Relaxed structures: In2N

In In2N, every In atom was replaced by Ga or Y. Each began in the structure of In2N, and the atoms and the lattice relaxed within its symmetry.

In2N (R-3m), relaxed in r2SCAN (our DFT code):
{"group": "R-3m", "cell": {"a": 3.404, "c": 31.053}, "sites": [["In", "6c", 0, 0, 0.1235], ["In", "6c", 0, 0, 0.2896], ["N", "3a", 0, 0, 0], ["N", "3b", 0, 0, 0.5]]}

In2N (R-3m), relaxed in PBEsol (our DFT code):
{"group": "R-3m", "cell": {"a": 3.386, "c": 30.949}, "sites": [["In", "6c", 0, 0, 0.1234], ["In", "6c", 0, 0, 0.2895], ["N", "3a", 0, 0, 0], ["N", "3b", 0, 0, 0.5]]}

In2N (R-3m), relaxed in r2SCAN+SOC (our DFT code):
{"group": "R-3m", "cell": {"a": 3.403, "c": 31.032}, "sites": [["In", "6c", 0, 0, 0.1235], ["In", "6c", 0, 0, 0.2896], ["N", "3a", 0, 0, 0], ["N", "3b", 0, 0, 0.5]]}

In2N (R-3m), relaxed in r2SCAN-L (VASP):
{"group": "R-3m", "cell": {"a": 3.424, "c": 31.275}, "sites": [["In", "6c", 0, 0, 0.1236], ["In", "6c", 0, 0, 0.2898], ["N", "3a", 0, 0, 0], ["N", "3b", 0, 0, 0.5]]}

In2N (R-3m), relaxed in HSE06 (our DFT code):
{"group": "R-3m", "cell": {"a": 3.395, "c": 31.012}, "sites": [["In", "6c", 0, 0, 0.1235], ["In", "6c", 0, 0, 0.2896], ["N", "3a", 0, 0, 0], ["N", "3b", 0, 0, 0.5]]}

In2N (R-3m), relaxed in vdW-DF-cx (SIESTA):
{"group": "R-3m", "cell": {"a": 3.43, "c": 31.179}, "sites": [["In", "6c", 0, 0, 0.1231], ["In", "6c", 0, 0, 0.2892], ["N", "3a", 0, 0, 0], ["N", "3b", 0, 0, 0.5]]}

Ga2N (R-3m), unstable to distortion according to a learned potential, relaxed in r2SCAN (our DFT code):
{"group": "R-3m", "cell": {"a": 3.067, "c": 27.505}, "sites": [["Ga", "6c", 0, 0, 0.1224], ["Ga", "6c", 0, 0, 0.2882], ["N", "3a", 0, 0, 0], ["N", "3b", 0, 0, 0.5]]}

Ga2N (R-3m), unstable to distortion according to a learned potential, relaxed in PBEsol (our DFT code):
{"group": "R-3m", "cell": {"a": 3.062, "c": 27.517}, "sites": [["Ga", "6c", 0, 0, 0.1223], ["Ga", "6c", 0, 0, 0.2882], ["N", "3a", 0, 0, 0], ["N", "3b", 0, 0, 0.5]]}

Ga2N (R-3m), unstable to distortion according to a learned potential, relaxed in r2SCAN+SOC (our DFT code):
{"group": "R-3m", "cell": {"a": 3.067, "c": 27.506}, "sites": [["Ga", "6c", 0, 0, 0.1224], ["Ga", "6c", 0, 0, 0.2881], ["N", "3a", 0, 0, 0], ["N", "3b", 0, 0, 0.5]]}

Ga2N (R-3m), unstable to distortion according to a learned potential, relaxed in r2SCAN-L (VASP):
{"group": "R-3m", "cell": {"a": 3.092, "c": 27.632}, "sites": [["Ga", "6c", 0, 0, 0.1224], ["Ga", "6c", 0, 0, 0.2882], ["N", "3a", 0, 0, 0], ["N", "3b", 0, 0, 0.5]]}

Ga2N (R-3m), unstable to distortion according to a learned potential, relaxed in HSE06 (our DFT code):
{"group": "R-3m", "cell": {"a": 3.061, "c": 27.644}, "sites": [["Ga", "6c", 0, 0, 0.1226], ["Ga", "6c", 0, 0, 0.2885], ["N", "3a", 0, 0, 0], ["N", "3b", 0, 0, 0.5]]}

Y2N (R-3m), relaxed in r2SCAN (our DFT code):
{"group": "R-3m", "cell": {"a": 3.511, "c": 35.583}, "sites": [["N", "3a", 0, 0, 0], ["N", "3b", 0, 0, 0.5], ["Y", "6c", 0, 0, 0.1291], ["Y", "6c", 0, 0, 0.2959]]}

Y2N (R-3m), relaxed in r2SCAN+SOC (our DFT code):
{"group": "R-3m", "cell": {"a": 3.511, "c": 35.577}, "sites": [["N", "3a", 0, 0, 0], ["N", "3b", 0, 0, 0.5], ["Y", "6c", 0, 0, 0.1291], ["Y", "6c", 0, 0, 0.2959]]}

Y2N (R-3m), relaxed in r2SCAN-L (VASP):
{"group": "R-3m", "cell": {"a": 3.504, "c": 35.346}, "sites": [["N", "3a", 0, 0, 0], ["N", "3b", 0, 0, 0.5], ["Y", "6c", 0, 0, 0.1288], ["Y", "6c", 0, 0, 0.2956]]}

Y2N (R-3m), relaxed in HSE06 (our DFT code):
{"group": "R-3m", "cell": {"a": 3.5, "c": 35.513}, "sites": [["N", "3a", 0, 0, 0], ["N", "3b", 0, 0, 0.5], ["Y", "6c", 0, 0, 0.1292], ["Y", "6c", 0, 0, 0.296]]}

Y2N (R-3m), relaxed in vdW-DF-cx (SIESTA):
{"group": "R-3m", "cell": {"a": 3.475, "c": 35.254}, "sites": [["N", "3a", 0, 0, 0], ["N", "3b", 0, 0, 0.5], ["Y", "6c", 0, 0, 0.1288], ["Y", "6c", 0, 0, 0.2956]]}

Y2N (R-3m), held on the lattice of In2N, relaxed in r2SCAN (our DFT code):
{"group": "R-3m", "cell": {"a": 3.404, "c": 31.052}, "sites": [["N", "3a", 0, 0, 0], ["N", "3b", 0, 0, 0.5], ["Y", "6c", 0, 0, 0.1262], ["Y", "6c", 0, 0, 0.2933]]}

Y2N (R-3m), held on the lattice of In2N, relaxed in PBEsol (our DFT code):
{"group": "R-3m", "cell": {"a": 3.386, "c": 30.952}, "sites": [["N", "3a", 0, 0, 0], ["N", "3b", 0, 0, 0.5], ["Y", "6c", 0, 0, 0.1264], ["Y", "6c", 0, 0, 0.2934]]}

Y2N (R-3m), held on the lattice of In2N, relaxed in r2SCAN+SOC (our DFT code):
{"group": "R-3m", "cell": {"a": 3.403, "c": 31.032}, "sites": [["N", "3a", 0, 0, 0], ["N", "3b", 0, 0, 0.5], ["Y", "6c", 0, 0, 0.1262], ["Y", "6c", 0, 0, 0.2932]]}

Y2N (R-3m), held on the lattice of In2N, relaxed in r2SCAN-L (VASP):
{"group": "R-3m", "cell": {"a": 3.424, "c": 31.275}, "sites": [["N", "3a", 0, 0, 0], ["N", "3b", 0, 0, 0.5], ["Y", "6c", 0, 0, 0.1264], ["Y", "6c", 0, 0, 0.2934]]}

Y2N (R-3m), held on the lattice of In2N, relaxed in HSE06 (our DFT code):
{"group": "R-3m", "cell": {"a": 3.395, "c": 31.015}, "sites": [["N", "3a", 0, 0, 0], ["N", "3b", 0, 0, 0.5], ["Y", "6c", 0, 0, 0.1263], ["Y", "6c", 0, 0, 0.2933]]}
